Relaxed structures: Mg2TiGeO6

In Mg2TiGeO6, every Ti atom was replaced by Zr, Sn or Hf. Each began in the structure of Mg2TiGeO6, and the atoms and the lattice relaxed within its symmetry.

Mg2HfGeO6 (R3), held on the lattice of Mg2TiGeO6, relaxed in LDA (VASP):
{"group": "R3", "cell": {"a": 4.973, "c": 13.609}, "sites": [["Ge", "3a", 0, 0, 0.149], ["Hf", "3a", 0, 0, 0.8589], ["Mg", "3a", 0, 0, 0.3572], ["Mg", "3a", 0, 0, 0.6478], ["O", "9b", 0.0078, 0.6343, 0.4173], ["O", "9b", 0.0172, 0.2988, 0.2451]]}
